Relaxed structures: Sb2S3

Sheets with different numbers of layers were taken from layered Sb2S3, stacked as in the bulk. Each sheet stands free in vacuum, and its atoms and in-plane lattice relaxed.

Sb2S3 (P21/m), relaxed in rVV10:
{"group": "P2_1/m", "cell": {"a": 8.046, "b": 3.909, "c": 8.37, "beta": 93.11}, "sites": [["S", "2e", 0.1394, 0.75, 0.6385], ["S", "2e", 0.1852, 0.25, 0.0155], ["S", "2e", 0.3666, 0.25, 0.3691], ["Sb", "2e", 0.0542, 0.75, 0.2005], ["Sb", "2e", 0.3855, 0.25, 0.6689]]}

Sb2S3 (P21/m), relaxed in r2SCAN+rVV10:
{"group": "P2_1/m", "cell": {"a": 7.885, "b": 3.83, "c": 8.362, "beta": 93.92}, "sites": [["S", "2e", 0.1516, 0.75, 0.6523], ["S", "2e", 0.1853, 0.25, 0.0248], ["S", "2e", 0.3598, 0.25, 0.3823], ["Sb", "2e", 0.0421, 0.75, 0.1991], ["Sb", "2e", 0.4025, 0.25, 0.6766]]}

A sheet of Sb2S3 (P21/m), 1 layer, relaxed in r2SCAN+D3(BJ):
10
Lattice="11.8275 0 0 0 3.8338 0 0 0 15.9804" pbc="T T F"
S 5.914 0.958 6.515
Sb 1.042 0.958 6.702
S 2.987 2.875 6.827
S 10.921 2.875 6.829
Sb 7.494 2.875 7.586
Sb 4.333 0.958 8.394
S 0.906 0.958 9.152
S 8.841 0.958 9.154
Sb 10.785 2.875 9.278
S 5.914 2.875 9.465

A sheet of Sb2S3 (P21/m), 1 layer, relaxed in rVV10:
10
Lattice="11.835 0 0 0 3.9098 0 0 0 15.9804" pbc="T T F"
S 6.038 0.977 6.46
Sb 0.999 0.977 6.639
S 2.972 2.932 6.622
S 10.834 2.932 6.845
Sb 7.525 2.932 7.703
Sb 4.31 0.977 8.277
S 1.001 0.977 9.135
Sb 10.836 2.932 9.341
S 8.863 0.977 9.359
S 5.797 2.932 9.521

A sheet of Sb2S3 (P21/m), 1 layer, relaxed in r2SCAN+rVV10:
10
Lattice="11.8339 0 0 0 3.8309 0 0 0 15.9804" pbc="T T F"
S 5.909 0.958 6.516
Sb 1.045 0.958 6.705
S 2.991 2.873 6.834
S 10.929 2.873 6.827
Sb 7.497 2.873 7.579
Sb 4.337 0.958 8.402
S 8.843 0.958 9.146
S 0.905 0.958 9.154
Sb 10.789 2.873 9.276
S 5.925 2.873 9.464

A sheet of Sb2S3 (P21/m), 2 layers, relaxed in r2SCAN+D3(BJ):
20
Lattice="11.8603 0 0 0 3.8292 0 0 0 21.6175" pbc="T T F"
S 5.906 0.957 6.532
Sb 0.89 0.957 6.818
S 3.044 2.872 6.883
S 10.933 2.872 6.941
Sb 7.456 2.872 7.558
Sb 4.212 0.957 8.366
S 0.896 0.957 9.24
S 8.886 0.957 9.169
S 5.943 2.872 9.449
Sb 10.739 2.872 9.489
Sb 6.826 0.957 12.128
S 11.622 0.957 12.169
S 4.809 2.872 12.377
S 8.679 2.872 12.448
Sb 1.492 2.872 13.252
Sb 10.109 0.957 14.06
S 2.66 0.957 14.735
S 6.632 0.957 14.676
Sb 4.815 2.872 14.8
S 11.659 2.872 15.085

A sheet of Sb2S3 (P21/m), 2 layers, relaxed in rVV10:
20
Lattice="11.9046 0 0 0 3.9079 0 0 0 21.6175" pbc="T T F"
S 5.937 0.977 6.407
S 2.995 2.931 6.634
Sb 0.672 0.977 6.738
S 10.79 2.931 6.952
Sb 7.377 2.931 7.585
Sb 4.053 0.977 8.155
S 0.908 0.977 9.182
S 8.87 0.977 9.282
S 5.79 2.931 9.46
Sb 10.727 2.931 9.633
Sb 6.903 0.977 11.985
S 11.84 0.977 12.158
S 8.761 2.931 12.336
S 4.818 2.931 12.435
Sb 1.673 2.931 13.463
Sb 10.254 0.977 14.033
S 6.841 0.977 14.665
Sb 5.054 2.931 14.88
S 2.731 0.977 14.983
S 11.693 2.931 15.21

A sheet of Sb2S3 (P21/m), 2 layers, relaxed in r2SCAN+rVV10:
20
Lattice="11.8734 0 0 0 3.8294 0 0 0 21.6175" pbc="T T F"
S 5.909 0.957 6.531
Sb 0.894 0.957 6.822
S 3.05 2.872 6.888
S 10.949 2.872 6.942
Sb 7.464 2.872 7.55
Sb 4.22 0.957 8.371
S 0.898 0.957 9.246
S 8.896 0.957 9.166
S 5.957 2.872 9.447
Sb 10.75 2.872 9.491
Sb 6.834 0.957 12.127
S 11.627 0.957 12.17
S 4.813 2.872 12.371
S 8.689 2.872 12.452
Sb 1.491 2.872 13.247
Sb 10.12 0.957 14.067
S 2.66 0.957 14.73
S 6.636 0.957 14.675
Sb 4.817 2.872 14.795
S 11.675 2.872 15.086

A sheet of Sb2S3 (P21/m), 3 layers, relaxed in r2SCAN+D3(BJ):
30
Lattice="11.8622 0 0 0 3.828 0 0 0 27.2547" pbc="T T F"
S 5.936 0.957 6.584
Sb 0.931 0.957 6.86
S 3.078 2.871 6.932
S 10.97 2.871 6.971
Sb 7.486 2.871 7.609
Sb 4.246 0.957 8.419
S 8.918 0.957 9.215
S 0.927 0.957 9.282
S 5.976 2.871 9.503
Sb 10.766 2.871 9.512
S 11.601 0.957 12.2
Sb 6.691 0.957 12.269
S 4.814 2.871 12.482
S 8.725 2.871 12.533
Sb 1.433 2.871 13.208
Sb 9.978 0.957 14.047
S 2.687 0.957 14.722
S 6.597 0.957 14.773
Sb 4.72 2.871 14.985
S 11.673 2.871 15.054
Sb 0.646 0.957 17.742
S 5.435 0.957 17.752
S 2.493 2.871 18.039
S 10.484 2.871 17.972
Sb 7.165 2.871 18.835
Sb 3.925 0.957 19.646
S 0.441 0.957 20.283
S 8.333 0.957 20.323
Sb 10.48 2.871 20.395
S 5.476 2.871 20.671

A sheet of Sb2S3 (P21/m), 3 layers, relaxed in rVV10:
30
Lattice="11.9127 0 0 0 3.9088 0 0 0 27.2547" pbc="T T F"
S 5.913 0.977 6.417
S 2.966 2.932 6.62
Sb 0.661 0.977 6.717
S 10.771 2.932 6.913
Sb 7.342 2.932 7.608
Sb 4.021 0.977 8.153
S 0.882 0.977 9.162
S 8.847 0.977 9.291
S 5.742 2.932 9.475
Sb 10.688 2.932 9.568
Sb 6.61 0.977 12.145
S 11.734 0.977 12.137
S 8.762 2.932 12.378
S 4.754 2.932 12.525
Sb 1.479 2.932 13.327
Sb 9.981 0.977 13.928
S 6.706 0.977 14.73
S 2.698 0.977 14.876
Sb 4.85 2.932 15.11
S 11.638 2.932 15.117
Sb 0.772 0.977 17.687
S 5.718 0.977 17.78
S 2.612 2.932 17.964
S 10.578 2.932 18.093
Sb 7.438 2.932 19.102
Sb 4.118 0.977 19.647
S 0.689 0.977 20.342
Sb 10.799 2.932 20.537
S 8.493 0.977 20.635
S 5.546 2.932 20.837

A sheet of Sb2S3 (P21/m), 3 layers, relaxed in r2SCAN+rVV10:
30
Lattice="11.8794 0 0 0 3.8294 0 0 0 27.2547" pbc="T T F"
S 5.94 0.957 6.584
Sb 0.936 0.957 6.864
S 3.086 2.872 6.938
S 10.991 2.872 6.971
Sb 7.496 2.872 7.601
Sb 4.255 0.957 8.425
S 8.932 0.957 9.21
S 0.928 0.957 9.287
S 5.993 2.872 9.503
Sb 10.78 2.872 9.512
S 11.612 0.957 12.2
Sb 6.702 0.957 12.269
S 4.822 2.872 12.479
S 8.739 2.872 12.535
Sb 1.434 2.872 13.202
Sb 9.994 0.957 14.053
S 2.688 0.957 14.72
S 6.606 0.957 14.775
Sb 4.725 2.872 14.986
S 11.695 2.872 15.055
Sb 0.648 0.957 17.742
S 5.435 0.957 17.752
S 2.496 2.872 18.045
S 10.499 2.872 17.967
Sb 7.173 2.872 18.83
Sb 3.932 0.957 19.653
S 0.437 0.957 20.284
S 8.341 0.957 20.316
Sb 10.492 2.872 20.391
S 5.488 2.872 20.67
